Relaxed structures: AgHg2BS4

In AgHg2BS4, one Hg atom in 8 was replaced by In, Au or Tl. All runs used one cell of 32 atoms, in which the atoms and the lattice relaxed.

AgHg2BS4 (Pmn21), relaxed in r2SCAN+D4:
{"group": "Pmn2_1", "cell": {"a": 7.753, "b": 6.592, "c": 6.432}, "sites": [["Ag", "2a", 0, 0.1501, 0.996], ["B", "2a", 0, 0.8104, 0.5033], ["Hg", "4b", 0.2427, 0.2978, 0.5291], ["S", "2a", 0, 0.0809, 0.3874], ["S", "2a", 0, 0.8103, 0.8032], ["S", "4b", 0.2092, 0.677, 0.4131]]}

In substituting for Hg in AgHg2BS4 (Pmn21), 1 in 8, relaxed in r2SCAN:
32
Lattice="0.0073 -6.6323 -6.5186 0.0082 6.6144 -6.5002 7.8037 0.0095 6.5001" pbc="T T T"
S 0.041 -0.511 -10.513
S 3.883 0.527 -7.221
S 2.246 -2.116 -7.07
B 3.884 -1.266 -6.514
Hg 2.07 -4.623 -6.386
Hg 1.952 1.953 -6.311
S 3.945 -1.339 -4.541
S 1.637 -4.453 -3.838
S 1.672 2.082 -3.805
S 6.181 2.124 -3.85
Ag 3.954 -5.625 -3.258
Ag 3.962 0.905 -3.267
In 1.942 -1.994 -3.176
B 0.034 1.239 -3.207
B 7.802 1.277 -3.241
Hg 1.888 4.594 -3.072
Hg 5.747 4.606 -3.09
Hg 6.036 -1.952 -2.979
S 0.028 1.264 -1.276
S 7.786 1.271 -1.312
S 2.273 -2.12 -0.65
S 3.938 0.547 -0.746
S 5.506 4.498 -0.57
S 5.53 -2.14 -0.523
B 3.903 -1.235 -0.016
Ag 7.786 -0.936 0.02
Ag 7.792 5.639 -0.023
Hg 5.812 -4.696 0.154
Hg 5.82 2.002 0.228
S 3.829 -1.193 1.923
S 7.79 -0.574 2.575
S 6.223 2.141 2.712

In substituting for Hg in AgHg2BS4 (Pmn21), 1 in 8, relaxed in PBEsol:
32
Lattice="0.0141 -6.5813 -6.451 0.0034 6.5845 -6.4541 7.6547 -0.0079 6.4419" pbc="T T T"
S 0.055 -0.523 -10.413
S 3.824 0.544 -7.214
S 2.198 -2.089 -7.067
B 3.834 -1.239 -6.513
Ag 0.04 -0.908 -6.427
Hg 2.006 -4.539 -6.313
Hg 1.956 1.966 -6.268
S 3.898 -1.374 -4.567
S 1.598 -4.408 -3.803
S 1.666 2.027 -3.772
S 5.997 2.026 -3.805
Ag 3.84 -5.492 -3.237
Ag 3.843 0.731 -3.194
B 7.659 1.238 -3.213
In 1.913 -1.922 -3.084
Hg 1.881 4.496 -3.125
Hg 5.699 4.476 -3.131
Hg 5.896 -1.935 -2.927
S 0.007 1.229 -1.266
S 7.641 1.239 -1.286
S 3.844 0.545 -0.713
S 5.45 4.486 -0.627
S 2.206 -2.11 -0.522
S 5.456 -2.107 -0.469
Ag 7.64 5.636 -0.001
B 3.827 -1.22 0.059
Hg 5.696 -4.621 0.152
Hg 5.697 2.048 0.198
S 3.802 -1.107 1.982
S 7.602 -0.56 2.503
S 6.069 2.154 2.673
B 7.652 1.226 3.246

In substituting for Hg in AgHg2BS4 (Pmn21), 1 in 8, relaxed in r2SCAN+D4:
32
Lattice="0.0086 -6.6035 -6.4976 0.0088 6.5865 -6.4801 7.7573 0.0087 6.4784" pbc="T T T"
S 0.044 -0.505 -10.49
S 3.859 0.519 -7.213
S 2.23 -2.118 -7.048
B 3.864 -1.267 -6.499
Hg 2.059 -4.616 -6.357
Hg 1.949 1.946 -6.286
S 3.932 -1.338 -4.532
S 1.631 -4.423 -3.826
S 1.67 2.077 -3.788
S 6.138 2.12 -3.836
Ag 3.927 -5.573 -3.256
Ag 3.938 0.898 -3.262
In 1.933 -1.973 -3.162
B 0.031 1.238 -3.197
B 7.758 1.274 -3.232
Hg 1.873 4.575 -3.058
Hg 5.714 4.591 -3.083
Hg 6.009 -1.934 -2.957
S 0.024 1.257 -1.271
S 7.745 1.261 -1.309
S 3.917 0.54 -0.752
S 2.254 -2.118 -0.644
S 5.48 4.47 -0.574
S 5.501 -2.14 -0.512
B 3.879 -1.233 -0.011
Ag 7.745 -0.941 0.016
Ag 7.746 5.603 -0.029
Hg 5.77 -4.685 0.159
Hg 5.787 1.988 0.228
S 3.802 -1.174 1.921
S 7.741 -0.568 2.556
S 6.183 2.145 2.702

Au substituting for Hg in AgHg2BS4 (Pmn21), 1 in 8, relaxed in r2SCAN:
32
Lattice="-0.0491 -6.5833 -6.3823 -0.0462 6.6443 -6.446 7.8259 -0.0289 6.4716" pbc="T T T"
S -0.039 -0.495 -10.432
S 2.304 -2.157 -7.051
S 3.858 0.552 -7.088
Ag 0.254 5.722 -6.586
B 3.883 -1.244 -6.37
Ag 0.1 -1.05 -6.409
Hg 1.816 1.786 -6.262
Hg 1.962 -4.6 -6.073
S 3.709 -1.488 -4.461
S 0.013 -0.525 -3.906
S 1.588 2.14 -3.808
S 1.485 -4.313 -3.668
S 6.023 2.034 -3.715
Ag 3.727 -5.454 -3.172
Ag 3.681 0.694 -3.19
B 7.738 1.262 -3.179
Hg 5.788 -1.851 -3.067
Hg 5.898 4.519 -3.061
Hg 1.918 4.655 -3.132
Au 1.601 -1.586 -2.546
S 7.767 -5.263 -1.179
S 7.676 1.154 -1.242
S 3.892 0.567 -0.672
S 2.475 -2.254 -0.498
S 5.614 -2.069 -0.539
S 5.616 4.556 -0.536
B 3.992 -1.212 0.084
Hg 5.74 -4.569 0.228
Hg 5.74 2.102 0.208
S 4.003 -1.142 2.007
S 6.154 2.126 2.695
B 7.773 1.264 3.268

Au substituting for Hg in AgHg2BS4 (Pmn21), 1 in 8, relaxed in PBEsol:
32
Lattice="-0.043 -6.5279 -6.3149 -0.0565 6.6079 -6.398 7.6898 -0.0481 6.417" pbc="T T T"
S -0.026 -0.475 -10.354
S -0.049 -5.231 -7.561
S 2.215 -2.107 -6.981
S 3.795 0.559 -7.044
Ag 0.208 5.672 -6.547
B 3.798 -1.217 -6.309
Ag 0.084 -0.96 -6.349
Hg 1.803 1.828 -6.216
Hg 1.919 -4.506 -6.024
S 3.623 -1.486 -4.405
S -0.001 -0.525 -3.894
S 1.603 2.093 -3.758
S 5.895 2.004 -3.683
S 1.502 -4.27 -3.611
Ag 3.682 -5.43 -3.13
Ag 3.65 0.648 -3.141
B 7.608 1.246 -3.147
Hg 1.872 4.574 -3.133
Hg 5.703 -1.838 -3.033
Hg 5.785 4.459 -3.037
Au 1.581 -1.614 -2.563
S 7.535 1.15 -1.22
S 3.807 0.557 -0.669
S 2.396 -2.235 -0.48
S 5.532 -2.054 -0.524
S 5.514 4.513 -0.53
B 3.914 -1.205 0.096
Hg 5.652 -4.511 0.227
Hg 5.617 2.087 0.217
S 3.935 -1.12 2.01
S 6.033 2.108 2.685
B 7.641 1.226 3.244

Au substituting for Hg in AgHg2BS4 (Pmn21), 1 in 8, relaxed in r2SCAN+D4:
32
Lattice="-0.0592 -6.5543 -6.354 -0.0495 6.6176 -6.4202 7.7867 -0.026 6.4529" pbc="T T T"
S -0.052 -0.486 -10.401
S 3.82 0.547 -7.059
S 2.286 -2.163 -7.02
Ag 0.249 5.686 -6.572
Ag 0.099 -1.063 -6.384
B 3.847 -1.24 -6.334
Hg 1.785 1.79 -6.238
Hg 1.941 -4.597 -6.038
S 3.676 -1.484 -4.425
S 0.012 -0.517 -3.898
S 1.584 2.141 -3.789
S 5.973 2.04 -3.689
S 1.464 -4.279 -3.647
Ag 3.694 -5.409 -3.154
Ag 3.677 0.721 -3.191
B 7.683 1.264 -3.156
Hg 1.899 4.646 -3.114
Hg 5.76 -1.839 -3.042
Hg 5.866 4.517 -3.034
Au 1.608 -1.578 -2.552
S 7.715 -5.238 -1.16
S 7.621 1.139 -1.226
S 3.87 0.56 -0.675
S 2.464 -2.252 -0.498
S 5.59 -2.067 -0.526
S 5.594 4.536 -0.516
B 3.973 -1.208 0.092
Hg 5.687 -4.554 0.237
Hg 5.695 2.09 0.22
S 3.982 -1.126 2.008
S 6.118 2.127 2.696
B 7.735 1.266 3.265

Tl substituting for Hg in AgHg2BS4 (Pmn21), 1 in 8, spin-polarized, relaxed in r2SCAN:
32
Lattice="-0.0021 -6.6669 -6.5031 -0.0325 6.6695 -6.5056 7.808 -0.0187 6.5251" pbc="T T T"
B -0.023 1.23 -9.758
S 0.008 1.365 -7.819
S 3.923 0.528 -7.251
S 2.264 -2.121 -7.117
Ag 0.027 -0.889 -6.594
B 3.923 -1.268 -6.519
Ag -0.027 5.639 -6.471
Hg 1.954 -4.611 -6.443
Hg 2.057 1.899 -6.264
S 3.902 -1.259 -4.59
S 1.628 -4.629 -3.921
S 7.745 -0.595 -3.912
S 1.612 2.113 -3.793
S 6.151 2.103 -3.816
Ag 3.919 -5.588 -3.262
Ag 3.898 0.913 -3.219
Hg 1.888 4.639 -3.143
Tl 1.812 -2.032 -3.027
Hg 5.807 -1.955 -2.984
Hg 5.897 4.607 -3.043
S 3.88 0.503 -0.676
S 5.531 4.483 -0.569
S 5.533 -2.141 -0.497
S 2.289 -2.192 -0.328
B 3.904 -1.276 0.133
Hg 5.844 -4.664 0.196
Hg 5.776 1.941 0.211
S 3.956 -1.198 2.062
S 7.658 -0.467 2.446
S 6.164 2.228 2.693
B 7.742 1.269 3.269
S 7.772 1.164 5.212

Tl substituting for Hg in AgHg2BS4 (Pmn21), 1 in 8, spin-polarized, relaxed in PBEsol:
32
Lattice="-0.0064 -6.6349 -6.4477 -0.0293 6.6289 -6.4415 7.6742 -0.0103 6.4661" pbc="T T T"
B -0.023 1.201 -9.67
S -0.002 1.325 -7.739
S 3.857 0.535 -7.195
S 2.198 -2.094 -7.055
B 3.853 -1.249 -6.464
Ag 0.028 -0.861 -6.507
Hg 1.922 -4.552 -6.385
Ag -0.027 5.637 -6.41
Hg 2.012 1.917 -6.22
S 3.825 -1.246 -4.543
S 1.619 -4.613 -3.882
S 7.62 -0.598 -3.9
S 1.613 2.084 -3.75
S 6.015 2.065 -3.778
Ag 3.839 -5.591 -3.22
Ag 3.826 0.857 -3.174
Hg 1.861 4.574 -3.125
Tl 1.77 -2.042 -2.986
Hg 5.718 -1.975 -2.977
Hg 5.812 4.524 -3.034
S 3.811 0.513 -0.681
S 5.466 4.477 -0.56
S 5.469 -2.106 -0.492
S 2.227 -2.166 -0.31
B 3.843 -1.25 0.134
Hg 5.731 -4.59 0.173
Hg 5.662 1.983 0.202
S 3.899 -1.167 2.055
S 7.529 -0.464 2.421
S 6.03 2.205 2.681
B 7.612 1.261 3.248
S 7.644 1.151 5.182

Tl substituting for Hg in AgHg2BS4 (Pmn21), 1 in 8, spin-polarized, relaxed in r2SCAN+D4:
32
Lattice="0.0009 -6.6331 -6.4795 -0.0348 6.6392 -6.4856 7.7618 -0.0236 6.5029" pbc="T T T"
B -0.02 1.235 -9.726
S 0.005 1.378 -7.794
S 3.906 0.518 -7.24
S 2.244 -2.115 -7.098
Ag 0.028 -0.877 -6.585
B 3.901 -1.269 -6.501
Ag -0.026 5.591 -6.453
Hg 1.942 -4.588 -6.416
Hg 2.05 1.863 -6.233
S 3.869 -1.264 -4.576
S 1.624 -4.582 -3.906
S 7.703 -0.587 -3.907
S 1.613 2.103 -3.774
S 6.108 2.095 -3.808
Ag 3.899 -5.533 -3.257
Ag 3.879 0.907 -3.212
Hg 1.876 4.62 -3.138
Tl 1.791 -2.003 -2.995
Hg 5.767 -1.927 -2.97
Hg 5.861 4.579 -3.031
S 3.851 0.493 -0.682
S 5.498 4.444 -0.568
S 5.509 -2.136 -0.493
S 2.277 -2.204 -0.313
B 3.882 -1.275 0.137
Hg 5.814 -4.646 0.191
Hg 5.731 1.917 0.223
S 3.937 -1.178 2.06
S 7.607 -0.467 2.422
S 6.133 2.23 2.687
B 7.699 1.257 3.258
S 7.727 1.134 5.195
